Relaxed structures: MgCdZn2Se4

In MgCdZn2Se4, one Mg atom in 5 was replaced by Cu or Ag. All runs used one cell of 40 atoms, in which the atoms and the lattice relaxed.

MgCdZn2Se4 (I-42m), relaxed in r2SCAN+D3(BJ)-ATM:
{"group": "I-42m", "cell": {"a": 5.798, "c": 11.773}, "sites": [["Cd", "2b", 0, 0, 0.5], ["Mg", "2a", 0, 0, 0], ["Se", "8i", 0.2437, 0.2437, 0.1342], ["Zn", "4d", 0, 0.5, 0.25]]}

Cu substituting for Mg in MgCdZn2Se4 (I-42m), 1 in 5, spin-polarized, relaxed in r2SCAN:
{"group": "I-4", "cell": {"a": 12.951, "c": 11.802}, "sites": [["Cd", "2b", 0, 0, 0.5], ["Cd", "8g", 0.1006, 0.2954, 0.0006], ["Cu", "2a", 0, 0, 0], ["Mg", "8g", 0.0986, 0.301, 0.4995], ["Se", "8g", 0.0458, 0.1381, 0.1289], ["Se", "8g", 0.0488, 0.6515, 0.3649], ["Se", "8g", 0.0514, 0.1541, 0.6341], ["Se", "8g", 0.0527, 0.6492, 0.8666], ["Se", "8g", 0.2445, 0.2508, 0.3646], ["Zn", "2c", 0, 0.5, 0.25], ["Zn", "2d", 0, 0.5, 0.75], ["Zn", "8g", 0.099, 0.8022, 0.7524], ["Zn", "8g", 0.0991, 0.8016, 0.2479]]}

Cu substituting for Mg in MgCdZn2Se4 (I-42m), 1 in 5, spin-polarized, relaxed in PBEsol:
{"group": "I-4", "cell": {"a": 12.868, "c": 11.74}, "sites": [["Cd", "2b", 0, 0, 0.5], ["Cd", "8g", 0.101, 0.2959, 0.0008], ["Cu", "2a", 0, 0, 0], ["Mg", "8g", 0.0986, 0.3007, 0.4997], ["Se", "8g", 0.0459, 0.138, 0.1272], ["Se", "8g", 0.0493, 0.6516, 0.3642], ["Se", "8g", 0.0511, 0.153, 0.6351], ["Se", "8g", 0.0519, 0.6495, 0.8664], ["Se", "8g", 0.2451, 0.2504, 0.3641], ["Zn", "2c", 0, 0.5, 0.25], ["Zn", "2d", 0, 0.5, 0.75], ["Zn", "8g", 0.0983, 0.8018, 0.2468], ["Zn", "8g", 0.0993, 0.8028, 0.7532]]}

Cu substituting for Mg in MgCdZn2Se4 (I-42m), 1 in 5, spin-polarized, relaxed in r2SCAN+D3(BJ)-ATM:
{"group": "I-4", "cell": {"a": 12.893, "c": 11.76}, "sites": [["Cd", "2b", 0, 0, 0.5], ["Cd", "8g", 0.1007, 0.2953, 0.0006], ["Cu", "2a", 0, 0, 0], ["Mg", "8g", 0.0985, 0.3011, 0.4995], ["Se", "8g", 0.0458, 0.138, 0.1289], ["Se", "8g", 0.0488, 0.6515, 0.3649], ["Se", "8g", 0.0514, 0.1542, 0.6341], ["Se", "8g", 0.0527, 0.6492, 0.8667], ["Se", "8g", 0.2443, 0.2508, 0.3646], ["Zn", "2c", 0, 0.5, 0.25], ["Zn", "2d", 0, 0.5, 0.75], ["Zn", "8g", 0.099, 0.8016, 0.2478], ["Zn", "8g", 0.0991, 0.8022, 0.7524]]}

Ag substituting for Mg in MgCdZn2Se4 (I-42m), 1 in 5, relaxed in r2SCAN:
{"group": "I-4", "cell": {"a": 12.98, "c": 11.889}, "sites": [["Ag", "2a", 0, 0, 0], ["Cd", "2b", 0, 0, 0.5], ["Cd", "8g", 0.0983, 0.2956, 0.0005], ["Mg", "8g", 0.1, 0.3016, 0.4998], ["Se", "8g", 0.0479, 0.6497, 0.3672], ["Se", "8g", 0.0489, 0.1465, 0.1396], ["Se", "8g", 0.0515, 0.1545, 0.6327], ["Se", "8g", 0.0533, 0.6496, 0.865], ["Se", "8g", 0.2471, 0.7471, 0.1335], ["Zn", "2c", 0, 0.5, 0.25], ["Zn", "2d", 0, 0.5, 0.75], ["Zn", "8g", 0.0998, 0.7996, 0.2522], ["Zn", "8g", 0.1005, 0.7999, 0.7476]]}

Ag substituting for Mg in MgCdZn2Se4 (I-42m), 1 in 5, relaxed in PBEsol:
{"group": "I-4", "cell": {"a": 12.9, "c": 11.823}, "sites": [["Ag", "2a", 0, 0, 0], ["Cd", "2b", 0, 0, 0.5], ["Cd", "8g", 0.0987, 0.2962, 0.0006], ["Mg", "8g", 0.1, 0.3012, 0.4999], ["Se", "8g", 0.0484, 0.6498, 0.3665], ["Se", "8g", 0.0488, 0.1461, 0.1376], ["Se", "8g", 0.0511, 0.1535, 0.6336], ["Se", "8g", 0.0525, 0.6498, 0.8648], ["Se", "8g", 0.2477, 0.7477, 0.1341], ["Zn", "2c", 0, 0.5, 0.25], ["Zn", "2d", 0, 0.5, 0.75], ["Zn", "8g", 0.0993, 0.7998, 0.2513], ["Zn", "8g", 0.1006, 0.8004, 0.7485]]}

Ag substituting for Mg in MgCdZn2Se4 (I-42m), 1 in 5, relaxed in r2SCAN+D3(BJ)-ATM:
{"group": "I-4", "cell": {"a": 12.921, "c": 11.849}, "sites": [["Ag", "2a", 0, 0, 0], ["Cd", "2b", 0, 0, 0.5], ["Cd", "8g", 0.0982, 0.2953, 0.0005], ["Mg", "8g", 0.0999, 0.3017, 0.4997], ["Se", "8g", 0.048, 0.6496, 0.3673], ["Se", "8g", 0.0488, 0.1463, 0.1398], ["Se", "8g", 0.0515, 0.1547, 0.6326], ["Se", "8g", 0.0533, 0.6496, 0.865], ["Se", "8g", 0.247, 0.747, 0.1335], ["Zn", "2c", 0, 0.5, 0.25], ["Zn", "2d", 0, 0.5, 0.75], ["Zn", "8g", 0.0999, 0.7996, 0.2524], ["Zn", "8g", 0.1005, 0.7998, 0.7475]]}

Ag substituting for Mg in MgCdZn2Se4 (I-42m), 1 in 5, relaxed in HSE06:
{"group": "I-4", "cell": {"a": 13.035, "c": 11.93}, "sites": [["Ag", "2a", 0, 0, 0], ["Cd", "2b", 0, 0, 0.5], ["Cd", "8g", 0.0983, 0.2956, 0.0006], ["Mg", "8g", 0.1, 0.3018, 0.4997], ["Se", "8g", 0.0481, 0.6496, 0.3678], ["Se", "8g", 0.049, 0.1466, 0.1394], ["Se", "8g", 0.0513, 0.1546, 0.6317], ["Se", "8g", 0.0531, 0.6497, 0.8657], ["Se", "8g", 0.247, 0.7473, 0.1327], ["Zn", "2c", 0, 0.5, 0.25], ["Zn", "2d", 0, 0.5, 0.75], ["Zn", "8g", 0.0999, 0.7998, 0.2525], ["Zn", "8g", 0.1005, 0.7997, 0.7473]]}
